BaAg2HfO4 (C2/m)

The starting structure is that of LaCuO2 (R-3m), with La replaced by equal parts of Ba and Hf and Cu replaced by Ag in one ordered arrangement.

How was it computed?
The geometry is from PBEsol (Quantum ESPRESSO, 80 Ry cutoff) under symmetry constraints. Values from the machine-learned potential MACE-MPA-0 follow a separate relaxation.

Computing times, on virtual CPUs of a shared server
Method | k-points | One run
PBEsol (Quantum ESPRESSO) | 8×8×4 | 4.6 min on 8 CPUs
MACE-MPA-0 | n/a | under 1 s on 1 CPU
One run is the wall time to compute the 8-atom cell from scratch, at fixed geometry with those k-points, plus any analysis of its bands, orbitals and charges, which differs between methods.

Where are the atoms?
The crystal is monoclinic (C2/m). Its primitive cell in JSON:
{"lattice_angstrom": [[6.2406, -1.694, 0.173], [6.2406, 1.694, 0.173], [-1.1984, 0.0, 6.5761]], "species": ["O", "O", "O", "O", "Ag", "Ag", "Ba", "Hf"], "fractional": [[0.5822, 0.5822, 0.649], [0.4178, 0.4178, 0.351], [0.0882, 0.0882, 0.2678], [0.9118, 0.9118, 0.7322], [0.7481, 0.7481, 0.6812], [0.2519, 0.2519, 0.3188], [0.5, 0.5, 0.0], [0.0, 0.0, 0.5]]}

Ba has 6 O at 2.59 to 2.70 Å; Hf has 6 O at 2.03 to 2.15 Å.

What does the calculation predict?
Band gap (eV): PBEsol gives 2.03
Formation energy (eV/atom): PBEsol gives −2.017, MACE-MPA-0 gives −2.140
Volume per atom (Å³): PBEsol gives 17.47, MACE-MPA-0 gives 18.55
Bulk modulus (GPa): MACE-MPA-0 gives 82

In PBEsol the gap is indirect; the valence edge is mainly Ag d and O p.

What is known of its stability?
At 0 K, MACE-MPA-0 finds no imaginary vibration in a supercell of 64 atoms.